Relaxed structures: NbS2

In NbS2, one Nb atom in 8 was replaced by Pd or Au. All runs used one cell of 24 atoms, in which the atoms and the lattice relaxed.

Pd substituting for Nb in NbS2 (P63/mmc), 1 in 8, relaxed in r2SCAN+D3(BJ) (VASP):
{"group": "P-6m2", "cell": {"a": 6.636, "c": 12.005}, "sites": [["Nb", "1b", 0, 0, 0.5], ["Nb", "3j", 0.0094, 0.5047, 0], ["Nb", "3k", 0.5054, 0.0107, 0.5], ["Pd", "1a", 0, 0, 0], ["S", "2h", "1/3", "2/3", 0.3739], ["S", "2i", "2/3", "1/3", 0.1282], ["S", "6n", 0.1709, 0.3418, 0.131], ["S", "6n", 0.3311, 0.1656, 0.3697]]}

Pd substituting for Nb in NbS2 (P63/mmc), 1 in 8, relaxed in rev-vdW-DF2 (VASP):
{"group": "P-6m2", "cell": {"a": 6.621, "c": 11.908}, "sites": [["Nb", "1b", 0, 0, 0.5], ["Nb", "3j", 0.008, 0.504, 0], ["Nb", "3k", 0.5007, 0.0014, 0.5], ["Pd", "1a", 0, 0, 0], ["S", "2h", "1/3", "2/3", 0.3683], ["S", "2i", "2/3", "1/3", 0.1307], ["S", "6n", 0.171, 0.3421, 0.1335], ["S", "6n", 0.3333, 0.1667, 0.3682]]}

Pd substituting for Nb in NbS2 (P63/mmc), 1 in 8, relaxed in vdW-DF-cx (SIESTA):
{"group": "P-6m2", "cell": {"a": 6.597, "c": 11.746}, "sites": [["Nb", "1b", 0, 0, 0.5], ["Nb", "3j", 0.0074, 0.5037, 0], ["Nb", "3k", 0.5008, 0.0016, 0.5], ["Pd", "1a", 0, 0, 0], ["S", "2h", "1/3", "2/3", 0.3659], ["S", "2i", "2/3", "1/3", 0.1332], ["S", "6n", 0.1713, 0.3427, 0.136], ["S", "6n", 0.3334, 0.1667, 0.3659]]}

Au substituting for Nb in NbS2 (P63/mmc), 1 in 8, relaxed in r2SCAN+D3(BJ) (VASP):
24
Lattice="6.6988 -0.0232 -0.0676 -3.3695 5.7897 0.0676 -0.1187 0.0685 12.0548" pbc="T T T"
S -1.495 4.704 1.316
S 3.233 1.975 1.443
S -0.039 1.915 1.54
S 1.648 4.838 1.54
Nb -1.71 3.003 2.989
Nb -0.13 5.741 2.989
Nb 1.532 2.956 3.057
Au 6.248 0.234 3.229
S 3.241 1.97 4.5
S -1.796 4.878 4.551
S -0.139 2.171 4.718
S 1.377 4.796 4.718
S 4.976 0.968 7.449
S 1.606 0.975 7.468
S 3.285 3.883 7.468
S -0.067 3.88 7.569
Nb 3.301 0.072 9.013
Nb 1.682 2.87 9.039
Nb 4.915 2.866 9.013
Nb -3.409 5.809 9.111
S 1.631 0.963 10.59
S 5.006 0.951 10.558
S -0.025 3.855 10.573
S 3.308 3.868 10.59

Au substituting for Nb in NbS2 (P63/mmc), 1 in 8, relaxed in rev-vdW-DF2 (VASP):
24
Lattice="6.6796 -0.0191 -0.0639 -3.3563 5.7752 0.0639 -0.1122 0.0648 11.9952" pbc="T T T"
S -1.49 4.694 1.294
S 3.236 1.966 1.411
S -0.039 1.924 1.493
S 1.635 4.823 1.493
Nb 1.542 2.944 3.028
Nb -1.704 2.981 2.976
Nb -0.113 5.737 2.976
Au 6.285 0.205 3.218
S 3.246 1.96 4.501
S -1.767 4.854 4.566
S -0.122 2.175 4.715
S 1.376 4.77 4.715
S 1.602 0.979 7.413
S 4.954 0.974 7.393
S 3.273 3.874 7.413
S -0.068 3.873 7.504
Nb 3.29 0.06 8.971
Nb 1.661 2.875 8.998
Nb 4.913 2.872 8.971
Nb -3.401 5.798 9.064
S 4.982 0.958 10.531
S 1.626 0.966 10.561
S -0.029 3.851 10.552
S 3.296 3.86 10.561

Au substituting for Nb in NbS2 (P63/mmc), 1 in 8, relaxed in vdW-DF-cx (SIESTA):
24
Lattice="6.6368 -0.0069 -0.0344 -3.3244 5.7442 0.0344 -0.0601 0.0347 11.8307" pbc="T T T"
S -1.516 4.697 1.286
S 3.27 1.934 1.377
S -0.019 1.965 1.379
S 1.598 4.767 1.379
Nb -1.655 2.935 2.948
Nb -0.06 5.698 2.948
Nb 1.571 2.915 2.954
Au 6.408 0.122 3.111
S 3.268 1.935 4.484
S -1.669 4.785 4.569
S -0.06 2.125 4.652
S 1.439 4.721 4.652
S 1.617 0.975 7.306
S 4.933 0.973 7.292
S -0.046 3.848 7.343
S 3.274 3.845 7.306
Nb 3.284 0.022 8.87
Nb 1.632 2.879 8.888
Nb 4.932 2.877 8.87
Nb -3.36 5.761 8.918
S 4.95 0.964 10.435
S 1.63 0.965 10.45
S -0.025 3.836 10.465
S 3.289 3.838 10.45
